Cubic Sc7Hf4Co4 from first principles

The starting structure is that of Sc11Os4 (Fm-3m), with Os replaced by Co, and the Sc on one of its sites replaced by Hf.

Method
VASP relaxed the atoms and the lattice in PBE, with PBE PAW potentials (Sc_sv, Co, Hf_pv), a 520 eV cutoff, Gaussian smearing of 0.1 eV and 4×4×4 k-points along the computed cell's own vectors. The spins are collinear and spin–orbit coupling is left out, so no moment has an orbital part. An atom's moment is the part within a sphere round it, so the atoms' moments needn't add up to the cell's. In a test, such moments on V to Ni lay typically 0.2 to 0.4 μB from measured ordered moments.

Computing times, on virtual CPUs of a shared server
Method | k-points | Work | Runs | Total CPU time
PBE (VASP) | 4×4×4 | 1 cell of 30 atoms, relaxed | 2 | 4.3 h
A total includes any relaxation, mostly from another method's geometry, and further runs for band edges, spin states, other properties or references, whose cells and meshes can differ.

A machine-learned potential finds that the relaxed structure, once disturbed, distorts and gains about 7 meV per atom or more. The PBE formation energy is against the pure elements, each relaxed by the same method, and has no fitted corrections. In a test on known compounds, such values lay typically 0.05 eV per atom from measured enthalpies, and over 0.18 in one case of ten. It doesn't show whether the crystal is stable against other compounds.

Structure
The crystal is cubic (Fm-3m). Its 30-atom cell in POSCAR format:
Sc7Hf4Co4
1.0
0 6.5798 6.5798
6.5798 0 6.5798
6.5798 6.5798 0
Sc Co Hf
14 8 8
Direct
0.8418 0.8418 0.8418
0.5253 0.1582 0.1582
0.1582 0.1582 0.5253
0.1582 0.5253 0.1582
0.8418 0.8418 0.4747
0.8418 0.4747 0.8418
0.4747 0.8418 0.8418
0.1582 0.1582 0.1582
0.1974 0.8026 0.1974
0.1974 0.8026 0.8026
0.8026 0.1974 0.1974
0.8026 0.8026 0.1974
0.1974 0.1974 0.8026
0.8026 0.1974 0.8026
0.5 0.5 0
0 0 0.5
0.5 0 0.5
0 0.5 0.5
0.5 0 0
0 0.5 0
0.5 0.5 0.5
0 0 0
0.3831 0.3831 0.3831
0.1492 0.6169 0.6169
0.6169 0.1492 0.6169
0.6169 0.6169 0.1492
0.3831 0.8508 0.3831
0.3831 0.3831 0.8508
0.8508 0.3831 0.3831
0.6169 0.6169 0.6169

Spin moments in μB, in the same order of atoms:
PBE: 0.02 0.02 0.02 0.02 0.02 0.02 0.02 0.02 0.04 0.04 0.04 0.04 0.04 0.04 0.01 0.01 0.01 0.01 0.01 0.01 1.09 0.00 0.04 0.04 0.04 0.04 0.04 0.04 0.04 0.04

Results
Property | Method and value
Net spin moment of the 30-atom cell | PBE gives 2.31 μB
Formation energy | PBE gives −0.125 eV/atom
Volume | PBE gives 18.99 Å³ per atom

In PBE the state given has parallel spins, and no gap or one of under 0.1 eV. Its spins started with sizes of 2.5 μB on Co. The crystal was relaxed from a start with parallel spins. No other order was tried, so the true one is left open. The relaxation kept the symmetry of the atoms and their starting spins. Any distortions of under 0.02 Å were then averaged out.